Relaxed structures: WO2

In WO2, a fraction x of the W atoms was replaced by Mo. Every composition used one cell of 12 atoms with 4 of these sites, and the atoms and the lattice relaxed.

MoO2 (P63/mmc), relaxed in PBE+D3(BJ) (VASP):
{"group": "P6_3/mmc", "cell": {"a": 2.815, "c": 9.97}, "sites": [["Mo", "2c", "1/3", "2/3", 0.25], ["O", "4f", "1/3", "2/3", 0.6271]]}
